Computed properties of MnFeTe2 (P-3m1)

The starting structure is that of MnTe (P6_3/mmc), with half of the Mn replaced by Fe in one ordered arrangement.

How was it computed?
PBEsol: plane-wave DFT (VASP), gave the structure
PET-OMat-S: machine-learned potential, relaxed for itself

Computing times, on virtual CPUs of a shared server
Method | k-points | One run
PBEsol (VASP) | 11×11×7 | 1.8 min on 4 CPUs
PET-OMat-S | n/a | under 1 s on 1 CPU
One run is the wall time to compute the 4-atom cell from scratch, at fixed geometry with those k-points, plus any analysis of its bands, orbitals and charges, which differs between methods.

The density of states is a broadened average over interpolated bands, and can be 20% or more from the value at the Fermi level itself. The formation energy's elemental references include antiferromagnetic fcc Mn. The Fermi velocity is from interpolated bands, which at times puts it 10 to 20% too low. Bulk MnFeTe2 was computed with parallel spins. At its relaxed geometry under PBEsol, one antiparallel start ends about 15 meV per magnetic atom higher, and no other order was tried.

What does the calculation predict?
Property | PBEsol | PET-OMat-S
Formation energy (eV/atom) | −0.038 | −0.026
Spin moment per atom (μB) | 1.19 | n/a
Volume per atom (Å³) | 18.69 | 19.37
Bulk modulus (GPa) | n/a | 54
Density of states at E_F (states/eV per atom) | 0.58 | n/a
Mean Fermi velocity (10⁵ m/s) | 3.3 | n/a

It has no band gap in PBEsol, and the states at the Fermi level are mainly Mn d and Fe d. Local-orbital PBEsol in the program SIESTA disagrees on the formation energy, giving 0.095 eV/atom.

What is known of its stability?
At 0 K, PET-OMat-S finds no imaginary vibration in a supercell of 32 atoms.

Where are the atoms?
data_MnFeTe2
_symmetry_space_group_name_H-M 'P-3m1'
_symmetry_Int_Tables_number 164
_cell_length_a 4.07
_cell_length_b 4.07
_cell_length_c 5.213
_cell_angle_alpha 90
_cell_angle_beta 90
_cell_angle_gamma 120
loop_
_atom_site_label
_atom_site_fract_x
_atom_site_fract_y
_atom_site_fract_z
Mn1 0 0 0.5
Fe1 0 0 0
Te1 0.3333 0.6667 0.2258